Relaxed structures: CsInMo2O8

In CsInMo2O8, every In atom was replaced by V, Fe or Bi. Each began in the structure of CsInMo2O8, and the atoms and the lattice relaxed within its symmetry.

CsInMo2O8 (P-3m1), relaxed in r2SCAN (VASP):
{"group": "P-3m1", "cell": {"a": 5.888, "c": 8.09}, "sites": [["Cs", "1a", 0, 0, 0], ["In", "1b", 0, 0, 0.5], ["Mo", "2d", "1/3", "2/3", 0.7266], ["O", "2d", "1/3", "2/3", 0.9399], ["O", "6i", 0.1673, 0.3346, 0.6586]]}

CsInMo2O8 (P-3m1), relaxed in SCAN (VASP):
{"group": "P-3m1", "cell": {"a": 5.87, "c": 8.011}, "sites": [["Cs", "1a", 0, 0, 0], ["In", "1b", 0, 0, 0.5], ["Mo", "2d", "1/3", "2/3", 0.7289], ["O", "2d", "1/3", "2/3", 0.9441], ["O", "6i", 0.1672, 0.3343, 0.6599]]}

CsVMo2O8 (P-3m1), spin-polarized, relaxed in SCAN (VASP):
{"group": "P-3m1", "cell": {"a": 5.699, "c": 7.927}, "sites": [["Cs", "1a", 0, 0, 0], ["Mo", "2d", "1/3", "2/3", 0.7135], ["O", "2d", "1/3", "2/3", 0.9317], ["O", "6i", 0.162, 0.324, 0.6427], ["V", "1b", 0, 0, 0.5]]}

CsFeMo2O8 (P-3m1), spin-polarized, relaxed in r2SCAN (VASP):
{"group": "P-3m1", "cell": {"a": 5.72, "c": 7.992}, "sites": [["Cs", "1a", 0, 0, 0], ["Fe", "1b", 0, 0, 0.5], ["Mo", "2d", "1/3", "2/3", 0.7145], ["O", "2d", "1/3", "2/3", 0.9307], ["O", "6i", 0.1621, 0.3243, 0.6462]]}

CsFeMo2O8 (P-3m1), spin-polarized, relaxed in SCAN (VASP):
{"group": "P-3m1", "cell": {"a": 5.706, "c": 7.937}, "sites": [["Cs", "1a", 0, 0, 0], ["Fe", "1b", 0, 0, 0.5], ["Mo", "2d", "1/3", "2/3", 0.7156], ["O", "2d", "1/3", "2/3", 0.9332], ["O", "6i", 0.1621, 0.3241, 0.6467]]}

CsBiMo2O8 (P-3m1), relaxed in PBEsol (VASP):
{"group": "P-3m1", "cell": {"a": 6.059, "c": 8.222}, "sites": [["Bi", "1b", 0, 0, 0.5], ["Cs", "1a", 0, 0, 0], ["Mo", "2d", "1/3", "2/3", 0.7452], ["O", "2d", "1/3", "2/3", 0.9549], ["O", "6i", 0.1718, 0.3437, 0.677]]}

CsBiMo2O8 (P-3m1), relaxed in SCAN (VASP):
{"group": "P-3m1", "cell": {"a": 6.057, "c": 8.218}, "sites": [["Bi", "1b", 0, 0, 0.5], ["Cs", "1a", 0, 0, 0], ["Mo", "2d", "1/3", "2/3", 0.7463], ["O", "2d", "1/3", "2/3", 0.956], ["O", "6i", 0.1722, 0.3444, 0.6773]]}

CsBiMo2O8 (P-3m1), held on the lattice of CsInMo2O8, relaxed in r2SCAN (VASP):
{"group": "P-3m1", "cell": {"a": 5.888, "c": 8.091}, "sites": [["Bi", "1b", 0, 0, 0.5], ["Cs", "1a", 0, 0, 0], ["Mo", "2d", "1/3", "2/3", 0.7607], ["O", "2d", "1/3", "2/3", 0.9743], ["O", "6i", 0.1692, 0.3384, 0.6871]]}

CsBiMo2O8 (P-3m1), held on the lattice of CsInMo2O8, relaxed in PBEsol (VASP):
{"group": "P-3m1", "cell": {"a": 5.876, "c": 8.039}, "sites": [["Bi", "1b", 0, 0, 0.5], ["Cs", "1a", 0, 0, 0], ["Mo", "2d", "1/3", "2/3", 0.7617], ["O", "2d", "1/3", "2/3", 0.9766], ["O", "6i", 0.1687, 0.3374, 0.6884]]}

CsBiMo2O8 (P-3m1), held on the lattice of CsInMo2O8, relaxed in SCAN (VASP):
{"group": "P-3m1", "cell": {"a": 5.87, "c": 8.034}, "sites": [["Bi", "1b", 0, 0, 0.5], ["Cs", "1a", 0, 0, 0], ["Mo", "2d", "1/3", "2/3", 0.7627], ["O", "2d", "1/3", "2/3", 0.9776], ["O", "6i", 0.1691, 0.3382, 0.6885]]}
